Relaxed structures: Ti2TaAlIr4Co8

In Ti2TaAlIr4Co8, every Co atom was replaced by Ru or Pt. Each began in the structure of Ti2TaAlIr4Co8, and the atoms and the lattice relaxed within its symmetry.

Ti2TaAlIr4Co8 (Fmm2), spin-polarized, relaxed in r2SCAN (VASP):
{"group": "Fmm2", "cell": {"a": 7.251, "b": 7.609, "c": 14.801}, "sites": [["Al", "4a", 0, 0, 0.0038], ["Co", "8b", 0.25, 0.25, 0.0053], ["Co", "8c", 0, 0.2445, 0.1197], ["Co", "8c", 0, 0.2485, 0.88], ["Co", "8d", 0.2446, 0, 0.1206], ["Ir", "8b", 0.25, 0.25, 0.245], ["Ir", "8d", 0.2452, 0, 0.88], ["Ta", "4a", 0, 0, 0.5046], ["Ti", "4a", 0, 0, 0.2501], ["Ti", "4a", 0, 0, 0.7404]]}

Ti2TaAlIr4Ru8 (Fmm2), relaxed in PBEsol (VASP):
{"group": "Fmm2", "cell": {"a": 7.646, "b": 7.658, "c": 15.289}, "sites": [["Al", "4a", 0, 0, 0.998], ["Ir", "8b", 0.25, 0.25, 0.2495], ["Ir", "8d", 0.2474, 0, 0.8751], ["Ru", "8b", 0.25, 0.25, 0.0013], ["Ru", "8c", 0, 0.2435, 0.1246], ["Ru", "8c", 0, 0.2475, 0.8752], ["Ru", "8d", 0.2426, 0, 0.1245], ["Ta", "4a", 0, 0, 0.5006], ["Ti", "4a", 0, 0, 0.2567], ["Ti", "4a", 0, 0, 0.7443]]}

Ti2TaAlIr4Pt8 (Fmm2), relaxed in PBEsol (VASP):
{"group": "Fmm2", "cell": {"a": 7.696, "b": 7.795, "c": 15.594}, "sites": [["Al", "4a", 0, 0, 0.9979], ["Ir", "8b", 0.25, 0.25, 0.2507], ["Ir", "8d", 0.247, 0, 0.3728], ["Pt", "8b", 0.25, 0.25, 0.4995], ["Pt", "8c", 0, 0.2482, 0.6272], ["Pt", "8c", 0, 0.2486, 0.8729], ["Pt", "8d", 0.2493, 0, 0.1266], ["Ta", "4a", 0, 0, 0.4973], ["Ti", "4a", 0, 0, 0.2566], ["Ti", "4a", 0, 0, 0.7486]]}

Ti2TaAlIr4Pt8 (Fmm2), held on the lattice of Ti2TaAlIr4Co8, relaxed in r2SCAN (VASP):
{"group": "Fmm2", "cell": {"a": 7.321, "b": 7.508, "c": 14.847}, "sites": [["Al", "4a", 0, 0, 0.9984], ["Ir", "8b", 0.25, 0.25, 0.2504], ["Ir", "8d", 0.2497, 0, 0.8735], ["Pt", "8b", 0.25, 0.25, 0.4997], ["Pt", "8c", 0, 0.2485, 0.8735], ["Pt", "8c", 0, 0.249, 0.6265], ["Pt", "8d", 0.247, 0, 0.1261], ["Ta", "4a", 0, 0, 0.498], ["Ti", "4a", 0, 0, 0.2553], ["Ti", "4a", 0, 0, 0.7489]]}

Ti2TaAlIr4Pt8 (Fmm2), held on the lattice of Ti2TaAlIr4Co8, relaxed in PBEsol (VASP):
{"group": "Fmm2", "cell": {"a": 7.291, "b": 7.367, "c": 14.508}, "sites": [["Al", "4a", 0, 0, 0.9987], ["Ir", "8b", 0.25, 0.25, 0.2504], ["Ir", "8d", 0.2499, 0, 0.3734], ["Pt", "8b", 0.25, 0.25, 0.4997], ["Pt", "8c", 0, 0.2479, 0.8735], ["Pt", "8c", 0, 0.2497, 0.1265], ["Pt", "8d", 0.2481, 0, 0.1262], ["Ta", "4a", 0, 0, 0.4983], ["Ti", "4a", 0, 0, 0.2547], ["Ti", "4a", 0, 0, 0.749]]}
